Relaxed structures: MoSTe

The amount of P in a sheet of MoSTe was varied, by putting it in place of one S atom in cells of 36, 21 and 12 atoms. In each cell the atoms and the in-plane lattice relaxed.

P substituting for S in a sheet of MoSTe, 8.33% P, spin-polarized, relaxed in PBEsol (GPAW):
36
Lattice="9.9599 5.7503 0 -9.9599 5.7503 0 0 0 16.3874" pbc="T T F"
S -3.331 3.84 6.514
S -0.019 3.85 6.506
S 3.339 3.85 6.506
S 6.651 3.84 6.514
S -4.956 6.717 6.506
S -1.66 6.709 6.512
S 1.66 6.696 6.514
S 4.98 6.709 6.512
S 8.276 6.717 6.506
S -0.004 9.559 6.506
S 3.324 9.559 6.506
P 1.66 0.958 6.561
Mo -1.67 2.881 7.972
Mo 1.66 2.906 7.958
Mo 4.99 2.881 7.972
Mo -6.613 5.735 7.958
Mo 9.933 5.735 7.958
Mo -3.313 5.756 7.981
Mo -0.008 5.754 7.981
Mo 3.328 5.754 7.981
Mo 6.633 5.756 7.981
Mo -1.659 8.616 7.981
Mo 1.66 8.614 7.972
Mo 4.979 8.616 7.981
Te 1.66 0.958 9.822
Te -1.664 0.964 9.87
Te -3.322 3.835 9.872
Te -0.007 3.834 9.87
Te 3.327 3.834 9.87
Te 6.642 3.835 9.872
Te -4.976 6.714 9.87
Te -1.66 6.709 9.88
Te 1.66 6.707 9.872
Te 4.98 6.709 9.88
Te 0.003 9.578 9.87
Te 3.317 9.578 9.87

P substituting for S in a sheet of MoSTe, 14.3% P, spin-polarized, relaxed in PBEsol (GPAW):
21
Lattice="-1.6634 8.6434 0 -6.6537 -5.7623 0 0 0 16.3874" pbc="T T F"
S -6.663 -1.911 6.51
S -3.309 -1.912 6.513
S -4.992 0.941 6.513
S -1.679 0.971 6.513
S -3.313 3.845 6.51
S -1.667 6.709 6.51
P -6.654 3.842 6.566
Mo -4.987 -2.855 7.964
Mo -6.662 -0.002 7.974
Mo -3.327 0 7.977
Mo -0.024 -0.011 7.964
Mo -4.969 2.865 7.964
Mo -1.661 2.889 7.974
Mo -3.321 5.756 7.974
Te -6.654 3.842 9.83
Te -6.656 -1.916 9.872
Te -3.317 -1.919 9.87
Te -4.994 0.951 9.87
Te -1.67 0.968 9.87
Te -3.321 3.841 9.872
Te -1.667 6.718 9.872

P substituting for S in a sheet of MoSTe, 25% P, relaxed in PBEsol (GPAW):
12
Lattice="6.6852 0 0 -3.3426 5.7895 0 0 0 16.3874" pbc="T T F"
S 5.014 0.965 6.522
S 0 3.86 6.522
S 3.342 3.86 6.522
P 1.671 0.965 6.569
Mo -1.671 2.895 7.96
Mo 1.671 2.901 7.962
Mo 0.005 5.787 7.962
Mo 3.337 5.787 7.962
Te 1.671 0.965 9.845
Te 5.014 0.976 9.864
Te -0.01 3.854 9.864
Te 3.352 3.854 9.864

P substituting for S in a sheet of MoSTe, 25% P, relaxed in PBE (Quantum ESPRESSO):
12
Lattice="6.8059 0 0 -3.4029 5.8941 0 0 0 16.3874" pbc="T T F"
S 5.104 0.981 6.518
S 0.001 3.93 6.518
S 3.402 3.93 6.518
P 1.701 0.982 6.57
Mo -1.701 2.947 7.951
Mo 1.701 2.949 7.952
Mo 0.002 5.893 7.952
Mo 3.401 5.893 7.952
Te 1.701 0.982 9.861
Te 5.104 0.994 9.875
Te -0.01 3.924 9.875
Te 3.413 3.924 9.875
